Relaxed structures: Ti2NbRu3

Films of Ti2NbRu3 were cut with (110) or (101) faces. Each has the bulk's composition, and bare surfaces. Indices refer to the conventional cell of the ordered crystal (P4/mmm). On the cubic axes of the simpler crystal in which Ti and Nb aren't told apart, (110) is of the type {110} and (101) is of the type {310}. The in-plane lattice was held at the bulk's, and all atoms relaxed.

Ti2NbRu3 (P4/mmm), relaxed in r2SCAN:
{"group": "P4/mmm", "cell": {"a": 3.083, "c": 9.365}, "sites": [["Nb", "1a", 0, 0, 0], ["Ru", "1d", 0.5, 0.5, 0.5], ["Ru", "2h", 0.5, 0.5, 0.1766], ["Ti", "2g", 0, 0, 0.337]]}

The (110) surface of Ti2NbRu3 (P4/mmm), 8.7 Å film, relaxed in r2SCAN:
24
Lattice="9.3652 0 0 0 4.3603 0 0 0 19.4896" pbc="T T F"
Nb 0 2.18 6.314
Ti 3.133 2.18 6.453
Ti 6.232 2.18 6.453
Ru 1.572 0 6.622
Ru 4.683 0 6.642
Ru 7.793 0 6.622
Nb 0 0 8.596
Ti 3.163 0 8.622
Ti 6.203 0 8.622
Ru 1.574 2.18 8.638
Ru 7.791 2.18 8.638
Ru 4.683 2.18 8.659
Ru 4.683 0 10.83
Ru 1.574 0 10.852
Ru 7.791 0 10.852
Nb 0 2.18 10.894
Ti 3.163 2.18 10.867
Ti 6.203 2.18 10.867
Ru 4.683 2.18 12.848
Ru 1.572 2.18 12.868
Ru 7.793 2.18 12.868
Ti 3.133 0 13.037
Ti 6.232 0 13.037
Nb 0 0 13.176

The (110) surface of Ti2NbRu3 (P4/mmm), 8.7 Å film, relaxed in PBEsol:
24
Lattice="9.3268 0 0 0 4.3264 0 0 0 19.4896" pbc="T T F"
Nb 0 2.163 6.354
Ti 3.121 2.163 6.475
Ti 6.205 2.163 6.475
Ru 1.569 0 6.634
Ru 7.758 0 6.634
Ru 4.663 0 6.657
Nb 0 0 8.611
Ti 3.15 0 8.633
Ti 6.177 0 8.633
Ru 1.576 2.163 8.643
Ru 7.751 2.163 8.643
Ru 4.663 2.163 8.665
Ru 1.576 0 10.847
Ru 4.663 0 10.825
Ru 7.751 0 10.847
Nb 0 2.163 10.879
Ti 3.15 2.163 10.857
Ti 6.177 2.163 10.857
Ru 4.663 2.163 12.833
Ru 1.569 2.163 12.856
Ru 7.758 2.163 12.856
Ti 3.121 0 13.015
Ti 6.205 0 13.015
Nb 0 0 13.135

The (101) surface of Ti2NbRu3 (P4/mmm), 8.7 Å film, relaxed in r2SCAN:
18
Lattice="9.8597 0 0 0 3.0832 0 0 0 20.7743" pbc="T T F"
Ti 5.757 0 6.628
Ru 0.998 1.542 6.735
Nb 8.971 0 7.309
Ru 4.1 1.542 7.541
Ti 2.108 0 8.367
Ru 6.943 1.542 8.382
Ru 0.052 1.542 9.398
Ti 4.951 0 9.451
Nb 7.944 0 10.387
Ru 3.014 1.542 10.387
Ti 1.078 0 11.323
Ru 5.977 1.542 11.377
Ti 3.921 0 12.407
Ru 8.945 1.542 12.392
Ru 1.929 1.542 13.233
Nb 6.917 0 13.466
Ru 5.031 1.542 14.04
Ti 0.272 0 14.147

The (101) surface of Ti2NbRu3 (P4/mmm), 8.7 Å film, relaxed in PBEsol:
18
Lattice="9.8157 0 0 0 3.0593 0 0 0 20.7743" pbc="T T F"
Ti 5.75 0 6.653
Ru 1.01 1.53 6.762
Nb 8.933 0 7.343
Ru 4.074 1.53 7.544
Ti 2.105 0 8.394
Ru 6.91 1.53 8.39
Ru 0.066 1.53 9.402
Ti 4.938 0 9.453
Nb 7.909 0 10.387
Ru 3.001 1.53 10.387
Ti 1.064 0 11.321
Ru 5.936 1.53 11.372
Ti 3.897 0 12.381
Ru 8.908 1.53 12.384
Ru 1.928 1.53 13.23
Nb 6.885 0 13.431
Ru 4.992 1.53 14.013
Ti 0.252 0 14.121
